Cubic BaPbZrSnO6 from first principles

This crystal was built from Ba2TiSnO6 (Fm-3m; itself made from BaTiO3 by substitution) by replacing Ti by Zr, then replacing 50% of the Ba by Pb in an ordered pattern.

We optimised the atoms and lattice with plane-wave PBE in VASP, keeping the symmetry. We then ran the hybrid HSEsol (VASP) and r2SCAN (GPAW) on the result. For comparison we relaxed it with the machine-learned potential SevenNet-l3i5.

Computing times, on virtual CPUs of a shared server
Method | k-points | One run
PBE (VASP) | 6×6×6 | not given
r2SCAN (GPAW) | 6×6×6 | 7.5 min on 4 CPUs
HSEsol (VASP) | 3×3×3 | not given
SevenNet-l3i5 | n/a | under 1 s on 1 CPU
One run is the wall time to compute the 10-atom cell from scratch, at fixed geometry with those k-points, plus any analysis of its bands, orbitals and charges, which differs between methods.

A machine-learned potential finds that this structure, once disturbed, distorts and gains at least 13 meV per atom. The HSEsol k-mesh misses a band edge, which was reached by a step of 0.65 eV along the PBE bands. Spin-orbit coupling is left out of the properties listed below, though the crystal holds Pb.

The crystal is cubic (F-43m). Its primitive cell in extended XYZ format, in Å:
10
Lattice="-2.9568 2.9568 4.1815 2.9568 2.9568 4.1815 0 5.9136 0" pbc="T T T"
O 1.483 4.43 4.182
O 1.483 7.397 4.182
O 0 5.914 2.084
O -1.483 7.397 4.182
O -1.483 4.43 4.182
O 0 5.914 6.279
Zr 0 5.914 4.182
Sn 0 0 0
Pb 0 8.87 6.272
Ba 0 2.957 2.091

Zr has 6 O at 2.10 Å; Sn has 6 O at 2.08 Å.

Property | Method and value
Band gap (eV) | PBE gives 3.06, HSEsol gives 4.34, r2SCAN gives 3.56
Formation energy (eV/atom) | PBE gives −2.348, SevenNet-l3i5 gives −2.310
Volume per atom (Å³) | PBE gives 14.62, SevenNet-l3i5 gives 14.75
Long-wavelength refractive index | PBE gives 2.36

In PBE the gap is nearly direct; the valence edge is mainly O p.

At 0 K, PBE finds it unstable, with imaginary vibration at the zone centre (down to 117i cm⁻¹).